Tetragonal Sr3HfTi2O9 from first principles

The starting structure is that of SrTiO3 (Pm-3m), with 1/3 of the Ti replaced by Hf in one ordered arrangement.

Method
Structure relaxed by PBE in the program VASP. Also run on that structure: r2SCAN (VASP). Relaxed separately: the machine-learned potential CHGNet 0.3.0.

Computing times, on virtual CPUs of a shared server
Method | k-points | One run
PBE (VASP) | 8×8×3 | 2.8 min on 6 CPUs
r2SCAN (VASP) | 8×8×3 | 8.9 min on 4 CPUs
CHGNet 0.3.0 | n/a | under 1 s on 1 CPU
One run is the wall time to compute the 15-atom cell from scratch, at fixed geometry with those k-points, plus any analysis of its bands, orbitals and charges, which differs between methods.

In PBE, the valence edge lies off the points of symmetry and was only roughly located, which at times puts the hole mass 10% or more off.

Structure
The crystal is tetragonal (P4/mmm). Its primitive cell in fractional coordinates:
a, b, c = 4.025, 4.025, 11.976 Å; α, β, γ = 90°, 90°, 90°
O 0.5 0.5 0.8247
O 0.5 0 0.6628
O 0 0.5 0.6628
O 0.5 0.5 0.5
O 0.5 0 0.3372
O 0 0.5 0.3372
O 0.5 0.5 0.1753
O 0.5 0 0
O 0 0.5 0
Ti 0.5 0.5 0.6631
Ti 0.5 0.5 0.3369
Sr 0 0 0.8226
Sr 0 0 0.5
Sr 0 0 0.1774
Hf 0.5 0.5 0

Hf has 6 O at 2.01 to 2.10 Å; Ti has 6 O at 1.94 to 2.01 Å.

Stability
At 0 K, CHGNet 0.3.0 finds it unstable, with imaginary vibration at the zone centre (down to 133i cm⁻¹).

Properties
Property | Method and value
Band gap (eV) | PBE gives 1.75, r2SCAN gives 2.15
Formation energy (eV/atom) | PBE gives −3.218
Volume per atom (Å³) | PBE gives 12.94, CHGNet 0.3.0 gives 12.97
Harmonic-mean electron mass (m_e) | PBE gives 0.647, r2SCAN gives 0.694
Harmonic-mean hole mass (m_e) | PBE gives 1.67, r2SCAN gives 1.63

In PBE the gap is indirect; the valence edge is mainly O p; the conduction edge is mainly Ti d. With 11×11×4 k-points in place of 8×8×3, PBE gives a harmonic-mean hole mass of 1.44 m_e.